Relaxed structures: In2Ga3P4Sb

Biaxial strain was applied to In2Ga3P4Sb in the (0001) plane. Positive strain is tensile. Indices refer to the conventional cell of the ordered crystal (R3m). The atoms and the rest of the lattice relaxed, so that the only stress is the imposed one.

In2Ga3P4Sb (R3m), relaxed in SOGGA (VASP):
{"group": "R3m", "cell": {"a": 4.051, "c": 49.791}, "sites": [["Ga", "3a", 0, 0, 0.0036], ["Ga", "3a", 0, 0, 0.5966], ["Ga", "3a", 0, 0, 0.8], ["In", "3a", 0, 0, 0.1985], ["In", "3a", 0, 0, 0.4018], ["P", "3a", 0, 0, 0.0503], ["P", "3a", 0, 0, 0.2496], ["P", "3a", 0, 0, 0.4528], ["P", "3a", 0, 0, 0.8471], ["Sb", "3a", 0, 0, 0.6496]]}

In2Ga3P4Sb (R3m), relaxed in r2SCAN+D3(BJ)-ATM (our DFT code):
{"group": "R3m", "cell": {"a": 4.067, "c": 49.965}, "sites": [["Ga", "3a", 0, 0, 0.1999], ["Ga", "3a", 0, 0, 0.4028], ["Ga", "3a", 0, 0, 0.9966], ["In", "3a", 0, 0, 0.5985], ["In", "3a", 0, 0, 0.8015], ["P", "3a", 0, 0, 0.1529], ["P", "3a", 0, 0, 0.5474], ["P", "3a", 0, 0, 0.7504], ["P", "3a", 0, 0, 0.9499], ["Sb", "3a", 0, 0, 0.3501]]}

In2Ga3P4Sb (R3m), relaxed in PBE0 (our DFT code):
{"group": "R3m", "cell": {"a": 4.079, "c": 50.134}, "sites": [["Ga", "3a", 0, 0, 0.1999], ["Ga", "3a", 0, 0, 0.4028], ["Ga", "3a", 0, 0, 0.9966], ["In", "3a", 0, 0, 0.5985], ["In", "3a", 0, 0, 0.8015], ["P", "3a", 0, 0, 0.1528], ["P", "3a", 0, 0, 0.5475], ["P", "3a", 0, 0, 0.7505], ["P", "3a", 0, 0, 0.9498], ["Sb", "3a", 0, 0, 0.3501]]}

In2Ga3P4Sb (R3m), relaxed in HSE06 (our DFT code):
{"group": "R3m", "cell": {"a": 4.084, "c": 50.171}, "sites": [["Ga", "3a", 0, 0, 0.1999], ["Ga", "3a", 0, 0, 0.4028], ["Ga", "3a", 0, 0, 0.9966], ["In", "3a", 0, 0, 0.5985], ["In", "3a", 0, 0, 0.8015], ["P", "3a", 0, 0, 0.1528], ["P", "3a", 0, 0, 0.5475], ["P", "3a", 0, 0, 0.7505], ["P", "3a", 0, 0, 0.9498], ["Sb", "3a", 0, 0, 0.3501]]}

In2Ga3P4Sb (R3m), -1.6% biaxial strain in the (0001) plane, relaxed in r2SCAN (our DFT code):
{"group": "R3m", "cell": {"a": 4.017, "c": 50.54}, "sites": [["Ga", "3a", 0, 0, 0.1998], ["Ga", "3a", 0, 0, 0.4027], ["Ga", "3a", 0, 0, 0.9964], ["In", "3a", 0, 0, 0.5981], ["In", "3a", 0, 0, 0.8012], ["P", "3a", 0, 0, 0.1532], ["P", "3a", 0, 0, 0.5475], ["P", "3a", 0, 0, 0.7505], ["P", "3a", 0, 0, 0.9502], ["Sb", "3a", 0, 0, 0.3504]]}

In2Ga3P4Sb (R3m), -1.6% biaxial strain in the (0001) plane, relaxed in PBEsol (our DFT code):
{"group": "R3m", "cell": {"a": 4.002, "c": 50.405}, "sites": [["Ga", "3a", 0, 0, 0.1998], ["Ga", "3a", 0, 0, 0.4031], ["Ga", "3a", 0, 0, 0.9962], ["In", "3a", 0, 0, 0.5979], ["In", "3a", 0, 0, 0.8011], ["P", "3a", 0, 0, 0.1531], ["P", "3a", 0, 0, 0.5474], ["P", "3a", 0, 0, 0.7506], ["P", "3a", 0, 0, 0.95], ["Sb", "3a", 0, 0, 0.3507]]}

In2Ga3P4Sb (R3m), -1.6% biaxial strain in the (0001) plane, relaxed in SOGGA (VASP):
{"group": "R3m", "cell": {"a": 3.986, "c": 50.243}, "sites": [["Ga", "3a", 0, 0, 0.1998], ["Ga", "3a", 0, 0, 0.4032], ["Ga", "3a", 0, 0, 0.9961], ["In", "3a", 0, 0, 0.5978], ["In", "3a", 0, 0, 0.8011], ["P", "3a", 0, 0, 0.1532], ["P", "3a", 0, 0, 0.5474], ["P", "3a", 0, 0, 0.7506], ["P", "3a", 0, 0, 0.95], ["Sb", "3a", 0, 0, 0.3508]]}

In2Ga3P4Sb (R3m), -1.6% biaxial strain in the (0001) plane, relaxed in r2SCAN+D3(BJ)-ATM (our DFT code):
{"group": "R3m", "cell": {"a": 4.002, "c": 50.374}, "sites": [["Ga", "3a", 0, 0, 0.1998], ["Ga", "3a", 0, 0, 0.4027], ["Ga", "3a", 0, 0, 0.9964], ["In", "3a", 0, 0, 0.5981], ["In", "3a", 0, 0, 0.8011], ["P", "3a", 0, 0, 0.1532], ["P", "3a", 0, 0, 0.5475], ["P", "3a", 0, 0, 0.7505], ["P", "3a", 0, 0, 0.9502], ["Sb", "3a", 0, 0, 0.3505]]}

In2Ga3P4Sb (R3m), -1.6% biaxial strain in the (0001) plane, relaxed in PBE0 (our DFT code):
{"group": "R3m", "cell": {"a": 4.013, "c": 50.54}, "sites": [["Ga", "3a", 0, 0, 0.0036], ["Ga", "3a", 0, 0, 0.5973], ["Ga", "3a", 0, 0, 0.8002], ["In", "3a", 0, 0, 0.1988], ["In", "3a", 0, 0, 0.4019], ["P", "3a", 0, 0, 0.05], ["P", "3a", 0, 0, 0.2494], ["P", "3a", 0, 0, 0.4524], ["P", "3a", 0, 0, 0.8469], ["Sb", "3a", 0, 0, 0.6495]]}

In2Ga3P4Sb (R3m), -1.6% biaxial strain in the (0001) plane, relaxed in HSE06 (our DFT code):
{"group": "R3m", "cell": {"a": 4.018, "c": 50.574}, "sites": [["Ga", "3a", 0, 0, 0.1998], ["Ga", "3a", 0, 0, 0.4027], ["Ga", "3a", 0, 0, 0.9964], ["In", "3a", 0, 0, 0.5982], ["In", "3a", 0, 0, 0.8012], ["P", "3a", 0, 0, 0.1531], ["P", "3a", 0, 0, 0.5476], ["P", "3a", 0, 0, 0.7506], ["P", "3a", 0, 0, 0.95], ["Sb", "3a", 0, 0, 0.3504]]}

In2Ga3P4Sb (R3m), -0.8% biaxial strain in the (0001) plane, relaxed in r2SCAN (our DFT code):
{"group": "R3m", "cell": {"a": 4.05, "c": 50.336}, "sites": [["Ga", "3a", 0, 0, 0.0035], ["Ga", "3a", 0, 0, 0.5972], ["Ga", "3a", 0, 0, 0.8002], ["In", "3a", 0, 0, 0.1987], ["In", "3a", 0, 0, 0.4017], ["P", "3a", 0, 0, 0.05], ["P", "3a", 0, 0, 0.2495], ["P", "3a", 0, 0, 0.4525], ["P", "3a", 0, 0, 0.847], ["Sb", "3a", 0, 0, 0.6498]]}

In2Ga3P4Sb (R3m), -0.8% biaxial strain in the (0001) plane, relaxed in PBEsol (our DFT code):
{"group": "R3m", "cell": {"a": 4.034, "c": 50.185}, "sites": [["Ga", "3a", 0, 0, 0.0037], ["Ga", "3a", 0, 0, 0.5968], ["Ga", "3a", 0, 0, 0.8001], ["In", "3a", 0, 0, 0.1987], ["In", "3a", 0, 0, 0.4019], ["P", "3a", 0, 0, 0.0502], ["P", "3a", 0, 0, 0.2495], ["P", "3a", 0, 0, 0.4527], ["P", "3a", 0, 0, 0.847], ["Sb", "3a", 0, 0, 0.6495]]}

In2Ga3P4Sb (R3m), -0.8% biaxial strain in the (0001) plane, relaxed in SOGGA (VASP):
{"group": "R3m", "cell": {"a": 4.018, "c": 50.013}, "sites": [["Ga", "3a", 0, 0, 0.1999], ["Ga", "3a", 0, 0, 0.4033], ["Ga", "3a", 0, 0, 0.9962], ["In", "3a", 0, 0, 0.598], ["In", "3a", 0, 0, 0.8013], ["P", "3a", 0, 0, 0.153], ["P", "3a", 0, 0, 0.5473], ["P", "3a", 0, 0, 0.7505], ["P", "3a", 0, 0, 0.9498], ["Sb", "3a", 0, 0, 0.3506]]}

In2Ga3P4Sb (R3m), -0.8% biaxial strain in the (0001) plane, relaxed in r2SCAN+D3(BJ)-ATM (our DFT code):
{"group": "R3m", "cell": {"a": 4.034, "c": 50.166}, "sites": [["Ga", "3a", 0, 0, 0.0035], ["Ga", "3a", 0, 0, 0.5972], ["Ga", "3a", 0, 0, 0.8001], ["In", "3a", 0, 0, 0.1987], ["In", "3a", 0, 0, 0.4017], ["P", "3a", 0, 0, 0.05], ["P", "3a", 0, 0, 0.2496], ["P", "3a", 0, 0, 0.4525], ["P", "3a", 0, 0, 0.847], ["Sb", "3a", 0, 0, 0.6497]]}

In2Ga3P4Sb (R3m), -0.8% biaxial strain in the (0001) plane, relaxed in PBE0 (our DFT code):
{"group": "R3m", "cell": {"a": 4.046, "c": 50.335}, "sites": [["Ga", "3a", 0, 0, 0.1998], ["Ga", "3a", 0, 0, 0.4028], ["Ga", "3a", 0, 0, 0.9965], ["In", "3a", 0, 0, 0.5983], ["In", "3a", 0, 0, 0.8013], ["P", "3a", 0, 0, 0.1529], ["P", "3a", 0, 0, 0.5476], ["P", "3a", 0, 0, 0.7506], ["P", "3a", 0, 0, 0.9499], ["Sb", "3a", 0, 0, 0.3503]]}

In2Ga3P4Sb (R3m), -0.8% biaxial strain in the (0001) plane, relaxed in HSE06 (our DFT code):
{"group": "R3m", "cell": {"a": 4.051, "c": 50.37}, "sites": [["Ga", "3a", 0, 0, 0.1998], ["Ga", "3a", 0, 0, 0.4028], ["Ga", "3a", 0, 0, 0.9965], ["In", "3a", 0, 0, 0.5983], ["In", "3a", 0, 0, 0.8014], ["P", "3a", 0, 0, 0.1529], ["P", "3a", 0, 0, 0.5476], ["P", "3a", 0, 0, 0.7506], ["P", "3a", 0, 0, 0.9499], ["Sb", "3a", 0, 0, 0.3503]]}

In2Ga3P4Sb (R3m), +0.8% biaxial strain in the (0001) plane, relaxed in r2SCAN (our DFT code):
{"group": "R3m", "cell": {"a": 4.115, "c": 49.945}, "sites": [["Ga", "3a", 0, 0, 0.0033], ["Ga", "3a", 0, 0, 0.5971], ["Ga", "3a", 0, 0, 0.8], ["In", "3a", 0, 0, 0.1983], ["In", "3a", 0, 0, 0.4014], ["P", "3a", 0, 0, 0.0502], ["P", "3a", 0, 0, 0.2497], ["P", "3a", 0, 0, 0.4527], ["P", "3a", 0, 0, 0.8473], ["Sb", "3a", 0, 0, 0.6501]]}

In2Ga3P4Sb (R3m), +0.8% biaxial strain in the (0001) plane, relaxed in PBEsol (our DFT code):
{"group": "R3m", "cell": {"a": 4.099, "c": 49.762}, "sites": [["Ga", "3a", 0, 0, 0.2], ["Ga", "3a", 0, 0, 0.4034], ["Ga", "3a", 0, 0, 0.9966], ["In", "3a", 0, 0, 0.5984], ["In", "3a", 0, 0, 0.8017], ["P", "3a", 0, 0, 0.1527], ["P", "3a", 0, 0, 0.5472], ["P", "3a", 0, 0, 0.7504], ["P", "3a", 0, 0, 0.9496], ["Sb", "3a", 0, 0, 0.3502]]}

In2Ga3P4Sb (R3m), +0.8% biaxial strain in the (0001) plane, relaxed in SOGGA (VASP):
{"group": "R3m", "cell": {"a": 4.083, "c": 49.574}, "sites": [["Ga", "3a", 0, 0, 0.0035], ["Ga", "3a", 0, 0, 0.5965], ["Ga", "3a", 0, 0, 0.8], ["In", "3a", 0, 0, 0.1983], ["In", "3a", 0, 0, 0.4017], ["P", "3a", 0, 0, 0.0505], ["P", "3a", 0, 0, 0.2496], ["P", "3a", 0, 0, 0.4529], ["P", "3a", 0, 0, 0.8473], ["Sb", "3a", 0, 0, 0.6497]]}

In2Ga3P4Sb (R3m), +0.8% biaxial strain in the (0001) plane, relaxed in r2SCAN+D3(BJ)-ATM (our DFT code):
{"group": "R3m", "cell": {"a": 4.099, "c": 49.767}, "sites": [["Ga", "3a", 0, 0, 0.0032], ["Ga", "3a", 0, 0, 0.5971], ["Ga", "3a", 0, 0, 0.8], ["In", "3a", 0, 0, 0.1984], ["In", "3a", 0, 0, 0.4014], ["P", "3a", 0, 0, 0.0502], ["P", "3a", 0, 0, 0.2497], ["P", "3a", 0, 0, 0.4527], ["P", "3a", 0, 0, 0.8473], ["Sb", "3a", 0, 0, 0.65]]}

In2Ga3P4Sb (R3m), +0.8% biaxial strain in the (0001) plane, relaxed in PBE0 (our DFT code):
{"group": "R3m", "cell": {"a": 4.111, "c": 49.941}, "sites": [["Ga", "3a", 0, 0, 0.2], ["Ga", "3a", 0, 0, 0.4029], ["Ga", "3a", 0, 0, 0.9967], ["In", "3a", 0, 0, 0.5987], ["In", "3a", 0, 0, 0.8017], ["P", "3a", 0, 0, 0.1526], ["P", "3a", 0, 0, 0.5474], ["P", "3a", 0, 0, 0.7504], ["P", "3a", 0, 0, 0.9496], ["Sb", "3a", 0, 0, 0.3499]]}

In2Ga3P4Sb (R3m), +0.8% biaxial strain in the (0001) plane, relaxed in HSE06 (our DFT code):
{"group": "R3m", "cell": {"a": 4.116, "c": 49.977}, "sites": [["Ga", "3a", 0, 0, 0.0032], ["Ga", "3a", 0, 0, 0.5971], ["Ga", "3a", 0, 0, 0.8], ["In", "3a", 0, 0, 0.1983], ["In", "3a", 0, 0, 0.4013], ["P", "3a", 0, 0, 0.0504], ["P", "3a", 0, 0, 0.2496], ["P", "3a", 0, 0, 0.4526], ["P", "3a", 0, 0, 0.8474], ["Sb", "3a", 0, 0, 0.6501]]}

In2Ga3P4Sb (R3m), +1.6% biaxial strain in the (0001) plane, relaxed in r2SCAN (our DFT code):
{"group": "R3m", "cell": {"a": 4.148, "c": 49.757}, "sites": [["Ga", "3a", 0, 0, 0.2], ["Ga", "3a", 0, 0, 0.403], ["Ga", "3a", 0, 0, 0.9968], ["In", "3a", 0, 0, 0.5988], ["In", "3a", 0, 0, 0.8018], ["P", "3a", 0, 0, 0.1526], ["P", "3a", 0, 0, 0.5473], ["P", "3a", 0, 0, 0.7503], ["P", "3a", 0, 0, 0.9496], ["Sb", "3a", 0, 0, 0.3498]]}

In2Ga3P4Sb (R3m), +1.6% biaxial strain in the (0001) plane, relaxed in PBEsol (our DFT code):
{"group": "R3m", "cell": {"a": 4.132, "c": 49.559}, "sites": [["Ga", "3a", 0, 0, 0.0033], ["Ga", "3a", 0, 0, 0.5966], ["Ga", "3a", 0, 0, 0.7999], ["In", "3a", 0, 0, 0.1982], ["In", "3a", 0, 0, 0.4014], ["P", "3a", 0, 0, 0.0506], ["P", "3a", 0, 0, 0.2497], ["P", "3a", 0, 0, 0.4529], ["P", "3a", 0, 0, 0.8475], ["Sb", "3a", 0, 0, 0.65]]}

In2Ga3P4Sb (R3m), +1.6% biaxial strain in the (0001) plane, relaxed in SOGGA (VASP):
{"group": "R3m", "cell": {"a": 4.116, "c": 49.362}, "sites": [["Ga", "3a", 0, 0, 0.0034], ["Ga", "3a", 0, 0, 0.5964], ["Ga", "3a", 0, 0, 0.7999], ["In", "3a", 0, 0, 0.1982], ["In", "3a", 0, 0, 0.4015], ["P", "3a", 0, 0, 0.0506], ["P", "3a", 0, 0, 0.2497], ["P", "3a", 0, 0, 0.453], ["P", "3a", 0, 0, 0.8474], ["Sb", "3a", 0, 0, 0.6499]]}

In2Ga3P4Sb (R3m), +1.6% biaxial strain in the (0001) plane, relaxed in r2SCAN+D3(BJ)-ATM (our DFT code):
{"group": "R3m", "cell": {"a": 4.132, "c": 49.575}, "sites": [["Ga", "3a", 0, 0, 0.0031], ["Ga", "3a", 0, 0, 0.597], ["Ga", "3a", 0, 0, 0.7999], ["In", "3a", 0, 0, 0.1982], ["In", "3a", 0, 0, 0.4012], ["P", "3a", 0, 0, 0.0504], ["P", "3a", 0, 0, 0.2498], ["P", "3a", 0, 0, 0.4528], ["P", "3a", 0, 0, 0.8474], ["Sb", "3a", 0, 0, 0.6502]]}

In2Ga3P4Sb (R3m), +1.6% biaxial strain in the (0001) plane, relaxed in PBE0 (our DFT code):
{"group": "R3m", "cell": {"a": 4.144, "c": 49.752}, "sites": [["Ga", "3a", 0, 0, 0.2], ["Ga", "3a", 0, 0, 0.4029], ["Ga", "3a", 0, 0, 0.9969], ["In", "3a", 0, 0, 0.5988], ["In", "3a", 0, 0, 0.8018], ["P", "3a", 0, 0, 0.1525], ["P", "3a", 0, 0, 0.5474], ["P", "3a", 0, 0, 0.7504], ["P", "3a", 0, 0, 0.9495], ["Sb", "3a", 0, 0, 0.3498]]}

In2Ga3P4Sb (R3m), +1.6% biaxial strain in the (0001) plane, relaxed in HSE06 (our DFT code):
{"group": "R3m", "cell": {"a": 4.149, "c": 49.788}, "sites": [["Ga", "3a", 0, 0, 0.2], ["Ga", "3a", 0, 0, 0.4029], ["Ga", "3a", 0, 0, 0.9969], ["In", "3a", 0, 0, 0.5988], ["In", "3a", 0, 0, 0.8018], ["P", "3a", 0, 0, 0.1525], ["P", "3a", 0, 0, 0.5474], ["P", "3a", 0, 0, 0.7504], ["P", "3a", 0, 0, 0.9495], ["Sb", "3a", 0, 0, 0.3497]]}

In2Ga3P4Sb (R3m), +1.6% biaxial strain in the (0001) plane, other dimensions held, relaxed in r2SCAN (our DFT code):
{"group": "R3m", "cell": {"a": 4.148, "c": 50.142}, "sites": [["Ga", "3a", 0, 0, 0.1999], ["Ga", "3a", 0, 0, 0.4029], ["Ga", "3a", 0, 0, 0.9967], ["In", "3a", 0, 0, 0.5987], ["In", "3a", 0, 0, 0.8018], ["P", "3a", 0, 0, 0.1527], ["P", "3a", 0, 0, 0.5474], ["P", "3a", 0, 0, 0.7504], ["P", "3a", 0, 0, 0.9497], ["Sb", "3a", 0, 0, 0.3498]]}

In2Ga3P4Sb (R3m), +1.6% biaxial strain in the (0001) plane, other dimensions held, relaxed in PBEsol (our DFT code):
{"group": "R3m", "cell": {"a": 4.132, "c": 49.971}, "sites": [["Ga", "3a", 0, 0, 0.0034], ["Ga", "3a", 0, 0, 0.5967], ["Ga", "3a", 0, 0, 0.8], ["In", "3a", 0, 0, 0.1983], ["In", "3a", 0, 0, 0.4015], ["P", "3a", 0, 0, 0.0505], ["P", "3a", 0, 0, 0.2496], ["P", "3a", 0, 0, 0.4528], ["P", "3a", 0, 0, 0.8474], ["Sb", "3a", 0, 0, 0.65]]}

In2Ga3P4Sb (R3m), +1.6% biaxial strain in the (0001) plane, other dimensions held, relaxed in SOGGA (VASP):
{"group": "R3m", "cell": {"a": 4.116, "c": 49.792}, "sites": [["Ga", "3a", 0, 0, 0.0035], ["Ga", "3a", 0, 0, 0.5965], ["Ga", "3a", 0, 0, 0.8], ["In", "3a", 0, 0, 0.1983], ["In", "3a", 0, 0, 0.4016], ["P", "3a", 0, 0, 0.0505], ["P", "3a", 0, 0, 0.2496], ["P", "3a", 0, 0, 0.4529], ["P", "3a", 0, 0, 0.8473], ["Sb", "3a", 0, 0, 0.6499]]}

In2Ga3P4Sb (R3m), +1.6% biaxial strain in the (0001) plane, other dimensions held, relaxed in r2SCAN+D3(BJ)-ATM (our DFT code):
{"group": "R3m", "cell": {"a": 4.132, "c": 49.965}, "sites": [["Ga", "3a", 0, 0, 0.0032], ["Ga", "3a", 0, 0, 0.5971], ["Ga", "3a", 0, 0, 0.8], ["In", "3a", 0, 0, 0.1983], ["In", "3a", 0, 0, 0.4013], ["P", "3a", 0, 0, 0.0503], ["P", "3a", 0, 0, 0.2497], ["P", "3a", 0, 0, 0.4527], ["P", "3a", 0, 0, 0.8473], ["Sb", "3a", 0, 0, 0.6501]]}

In2Ga3P4Sb (R3m), +1.6% biaxial strain in the (0001) plane, other dimensions held, relaxed in PBE0 (our DFT code):
{"group": "R3m", "cell": {"a": 4.144, "c": 50.133}, "sites": [["Ga", "3a", 0, 0, 0.1999], ["Ga", "3a", 0, 0, 0.4028], ["Ga", "3a", 0, 0, 0.9968], ["In", "3a", 0, 0, 0.5988], ["In", "3a", 0, 0, 0.8018], ["P", "3a", 0, 0, 0.1526], ["P", "3a", 0, 0, 0.5475], ["P", "3a", 0, 0, 0.7505], ["P", "3a", 0, 0, 0.9496], ["Sb", "3a", 0, 0, 0.3498]]}

In2Ga3P4Sb (R3m), +1.6% biaxial strain in the (0001) plane, other dimensions held, relaxed in HSE06 (our DFT code):
{"group": "R3m", "cell": {"a": 4.149, "c": 50.172}, "sites": [["Ga", "3a", 0, 0, 0.2], ["Ga", "3a", 0, 0, 0.4028], ["Ga", "3a", 0, 0, 0.9968], ["In", "3a", 0, 0, 0.5988], ["In", "3a", 0, 0, 0.8018], ["P", "3a", 0, 0, 0.1526], ["P", "3a", 0, 0, 0.5475], ["P", "3a", 0, 0, 0.7504], ["P", "3a", 0, 0, 0.9496], ["Sb", "3a", 0, 0, 0.3498]]}
